Relaxed structures: MgZn5O6

In MgZn5O6, one Zn atom in 10 (site 1 of 3) was replaced by Al or Cu. All runs used one cell of 24 atoms, in which the atoms and the lattice relaxed.

MgZn5O6 (P2), relaxed in PBEsol (VASP):
{"group": "P2", "cell": {"a": 4.559, "b": 4.558, "c": 7.207, "beta": 108.43}, "sites": [["Mg", "1a", 0, 0.5, 0], ["O", "1b", 0, 0.7496, 0.5], ["O", "1d", 0.5, 0.2502, 0.5], ["O", "2e", 0.166, 0.2509, 0.834], ["O", "2e", 0.3319, 0.7491, 0.166], ["Zn", "1c", 0.5, 0, 0], ["Zn", "2e", 0.1666, 0, 0.3334], ["Zn", "2e", 0.3336, 0.5, 0.667]]}

MgZn5O6 (P2), relaxed in PBEsol+U+D3 (SIESTA):
{"group": "P2", "cell": {"a": 4.543, "b": 4.543, "c": 7.16, "beta": 108.49}, "sites": [["Mg", "1a", 0, 0.4997, 0], ["O", "1b", 0, 0.75, 0.5], ["O", "1d", 0.5, 0.2511, 0.5], ["O", "2e", 0.1664, 0.2495, 0.8328], ["O", "2e", 0.3337, 0.7499, 0.1671], ["Zn", "1c", 0.5, 0.9997, 0], ["Zn", "2e", 0.1677, 0.0002, 0.334], ["Zn", "2e", 0.3325, 0.5002, 0.6663]]}

Al substituting for Zn (site 1 of 3) in MgZn5O6 (P2), 1 in 10, relaxed in r2SCAN (VASP):
24
Lattice="4.5481 -0.0008 4.5746 -4.5496 0.0009 4.5761 2.2757 -6.8264 -0.0005" pbc="T T T"
O 1.237 -3.525 1.04
Mg 2.272 -6.815 2.279
Zn -0.007 -4.556 2.282
Zn 2.284 -2.284 2.282
O 1.143 -5.688 3.407
O 3.412 -3.428 3.425
O 1.13 -1.127 3.399
O -1.231 -3.518 3.543
Zn 0.002 -6.813 4.553
Al -2.273 -4.551 4.577
Zn 2.268 -4.555 4.576
Zn 4.555 -2.287 4.558
Zn -0.007 -2.248 4.595
Zn 2.274 -0.03 4.597
O -1.258 -5.592 5.632
O 3.41 -5.702 5.725
O 1.127 -3.414 5.72
O 3.446 -1.164 5.74
O -1.154 -1.085 5.741
Mg 2.281 -6.813 6.873
Zn 0.001 -4.541 6.865
Zn 2.268 -2.281 6.87
O 1.127 -1.126 8
O 1.257 -5.599 8.1

Al substituting for Zn (site 1 of 3) in MgZn5O6 (P2), 1 in 10, relaxed in PBEsol (VASP):
24
Lattice="4.5432 -0.0008 4.5773 -4.5428 0.0006 4.5769 2.2726 -6.8247 0.0003" pbc="T T T"
O 1.228 -3.518 1.051
Mg 2.273 -6.814 2.285
Zn -0.004 -4.557 2.289
Zn 2.282 -2.286 2.286
O 1.139 -5.685 3.418
O 3.408 -3.431 3.426
O 1.139 -1.128 3.407
O -1.223 -3.507 3.534
Zn -0.004 -6.814 4.553
Zn 2.271 -4.556 4.58
Al -2.269 -4.543 4.578
Zn 4.543 -2.291 4.564
Zn -0.003 -2.246 4.591
Zn 2.281 -0.025 4.601
O -1.248 -5.59 5.636
O 3.412 -5.698 5.726
O 1.129 -3.412 5.716
O 3.44 -1.167 5.744
O -1.158 -1.094 5.734
Mg 2.275 -6.816 6.872
Zn 0.007 -4.535 6.863
Zn 2.26 -2.28 6.87
O 1.123 -1.133 8.008
O 1.249 -5.596 8.1

Al substituting for Zn (site 1 of 3) in MgZn5O6 (P2), 1 in 10, relaxed in PBEsol+U+D3 (SIESTA):
24
Lattice="4.5196 0.0003 4.5792 -4.5174 0.0006 4.5769 2.2594 -6.7936 -0.0001" pbc="T T T"
O 1.208 -3.487 1.063
Mg 2.264 -6.791 2.296
Zn -0.004 -4.536 2.291
Zn 2.275 -2.276 2.281
O 1.129 -5.654 3.425
O 3.384 -3.418 3.423
O 1.149 -1.133 3.422
O -1.204 -3.476 3.525
Zn -0.017 -6.781 4.546
Al -2.258 -4.515 4.579
Zn 2.259 -4.537 4.583
Zn 4.514 -2.286 4.554
Zn -0.003 -2.23 4.598
Zn 2.285 -0.032 4.61
O -1.23 -5.567 5.643
O 3.406 -5.665 5.718
O 1.124 -3.395 5.716
O 3.426 -1.177 5.748
O -1.161 -1.088 5.725
Mg 2.261 -6.78 6.862
Zn 0.008 -4.509 6.862
Zn 2.242 -2.271 6.874
O 1.113 -1.132 8.006
O 1.229 -5.57 8.099

Cu substituting for Zn (site 1 of 3) in MgZn5O6 (P2), 1 in 10, spin-polarized, relaxed in r2SCAN (VASP):
24
Lattice="4.4342 0.0035 4.6115 -4.435 0.0023 4.6123 2.2163 -6.9252 -0.0046" pbc="T T T"
O 1.184 -3.436 1.201
Zn 0.01 -4.595 2.307
Mg -0.046 -0.02 2.343
Zn 2.267 -2.272 2.357
O -1.169 -3.456 3.42
O 1.086 -5.773 3.473
O 3.366 -3.463 3.484
O 1.094 -1.143 3.474
Zn -0.045 -6.905 4.635
Zn 4.475 -6.912 4.58
Cu -2.254 -4.627 4.61
Zn 2.22 -4.614 4.605
Zn -0.055 -2.318 4.587
Zn 4.486 -2.311 4.636
O 3.365 -5.759 5.742
O 1.067 -3.474 5.733
O -1.183 -5.798 5.809
O 3.335 -1.158 5.761
O -1.099 -1.124 5.766
Zn -0.016 -4.635 6.907
Zn 2.174 -2.309 6.872
Mg 0.05 0.004 6.876
O 1.166 -5.793 8.008
O 1.108 -1.14 8.056

Cu substituting for Zn (site 1 of 3) in MgZn5O6 (P2), 1 in 10, spin-polarized, relaxed in PBEsol (VASP):
24
Lattice="4.5541 -0.0025 4.5511 -4.5547 0.0024 4.5517 2.2809 -6.8358 -0.0001" pbc="T T T"
O 1.137 -3.42 1.141
Mg 2.279 -6.832 2.271
Zn 0.004 -4.56 2.275
Zn 2.276 -2.279 2.271
O 1.148 -5.7 3.409
O -1.136 -3.422 3.409
O 3.417 -3.416 3.411
O 1.131 -1.137 3.409
Zn 0.005 -6.83 4.553
Zn 4.557 -6.836 4.551
Cu -2.275 -4.566 4.55
Zn 2.28 -4.555 4.552
Zn -0.005 -2.283 4.551
Zn 4.56 -2.285 4.553
O -1.128 -5.698 5.697
O 3.414 -5.701 5.692
O 1.14 -3.415 5.69
O -1.131 -1.134 5.695
O 3.419 -1.138 5.69
Mg 2.283 -6.831 6.833
Zn 0.001 -4.554 6.828
Zn 2.278 -2.28 6.832
O 1.135 -5.697 7.958
O 1.136 -1.135 7.963
